Relaxed structures: NbMoAl10

A uniaxial stress strained NbMoAl10 along [0001]. Positive strain is tensile. The atoms and the rest of the lattice relaxed, so that the only stress is the imposed one.

NbMoAl10 (R-3), relaxed in PBEsol (VASP):
{"group": "R-3", "cell": {"a": 4.963, "c": 26.322}, "sites": [["Al", "6c", 0, 0, 0.1696], ["Al", "6c", 0, 0, 0.3302], ["Al", "18f", 0.0036, 0.3448, 0.2493], ["Mo", "3b", 0, 0, 0.5], ["Nb", "3a", 0, 0, 0]]}

NbMoAl10 (R-3), -1% uniaxial strain along [0001], relaxed in PBEsol (VASP):
{"group": "R-3", "cell": {"a": 4.976, "c": 26.058}, "sites": [["Al", "6c", 0, 0, 0.1697], ["Al", "6c", 0, 0, 0.3301], ["Al", "18f", 0.0037, 0.6578, 0.2493], ["Mo", "3b", 0, 0, 0.5], ["Nb", "3a", 0, 0, 0]]}

NbMoAl10 (R-3), -2% uniaxial strain along [0001], relaxed in PBEsol (VASP):
{"group": "R-3", "cell": {"a": 4.989, "c": 25.795}, "sites": [["Al", "6c", 0, 0, 0.1697], ["Al", "6c", 0, 0, 0.3299], ["Al", "18f", 0.0039, 0.3472, 0.2493], ["Mo", "3b", 0, 0, 0.5], ["Nb", "3a", 0, 0, 0]]}

NbMoAl10 (R-3), -3% uniaxial strain along [0001], relaxed in PBEsol (VASP):
{"group": "R-3", "cell": {"a": 5.003, "c": 25.532}, "sites": [["Al", "6c", 0, 0, 0.1699], ["Al", "6c", 0, 0, 0.3298], ["Al", "18f", 0.004, 0.6556, 0.2494], ["Mo", "3b", 0, 0, 0.5], ["Nb", "3a", 0, 0, 0]]}

NbMoAl10 (R-3), -3% uniaxial strain along [0001], other dimensions held, relaxed in PBEsol (VASP):
{"group": "R-3", "cell": {"a": 4.963, "c": 25.532}, "sites": [["Al", "6c", 0, 0, 0.1696], ["Al", "6c", 0, 0, 0.33], ["Al", "18f", 0.004, 0.6576, 0.2494], ["Mo", "3b", 0, 0, 0.5], ["Nb", "3a", 0, 0, 0]]}
